Monoclinic Hg3SnTe3S from first principles

This crystal was built from Pb3SnS4 (R-3m; itself made from PbS by substitution) by replacing 75% of the S by Te in an ordered pattern, then replacing Pb by Hg.

We optimised the atoms and lattice with plane-wave r2SCAN in VASP, keeping the symmetry. For comparison we relaxed it with PBEsol (VASP) and the machine-learned potential PET-OMAD-S.

Computing times, on virtual CPUs of a shared Intel Xeon server
Method | k-points | One run
r2SCAN (VASP) | 7×4×7 | 7.5 min on 16 CPUs
PBEsol (VASP) | 7×4×7 | 4.5 min on 16 CPUs
SCAN (VASP) | 7×4×7 | 11 min on 12 CPUs
TASK (VASP) | 7×4×7 | 6.4 min on 12 CPUs
HSE06 (VASP) | 4×2×4 | 77 min on 16 CPUs
PET-OMAD-S | n/a | under 1 s on 1 CPU
One run is the wall time to compute the 16-atom cell from scratch, at fixed geometry with those k-points, plus any analysis of its bands, orbitals and charges, which differs between methods.

A machine-learned potential finds that this structure, once disturbed, distorts and gains at least 47 meV per atom. The formation energy's elemental references include the S8 molecule. The density of states is a broadened average over interpolated bands, and can be 20% or more from the value at the Fermi level itself.

Property | Method and value
Formation energy (eV/atom) | r2SCAN gives −0.130, PBEsol gives −0.128, PET-OMAD-S gives −0.137
Volume per atom (Å³) | r2SCAN gives 28.46, PBEsol gives 26.44, PET-OMAD-S gives 26.59
Density of states within 0.4 eV of E_F (states/eV per atom) | r2SCAN gives 0.27, PBEsol gives 0.34

It has no band gap in r2SCAN.

At 0 K, PET-OMAD-S finds it unstable, with imaginary vibration at the zone centre (down to 57i cm⁻¹).

The crystal is monoclinic, Cm (No. 8), with a = 28.885 Å, b = 4.239 Å, c = 7.454 Å, β = 93.9°. Its sites are S 2a (0.4523, 0, 0.851), 2a (0.6772, 0, 0.514); Te 2a (0.9313, 0, 0.348), 2a (0.2996, 0, 0.436), 2a (0.8252, 0, 0.935), 2a (0.1925, 0, 0.017), 2a (0.0612, 0, 0.709), 2a (0.5641, 0, 0.218); Sn 2a (0.9995, 0, 0.010), 2a (0.4984, 0, 0.530); Hg 2a (0.3814, 0, 0.099), 2a (0.8724, 0, 0.628), 2a (0.2434, 0, 0.717), 2a (0.7417, 0, 0.257), 2a (0.1292, 0, 0.382), 2a (0.6308, 0, 0.851).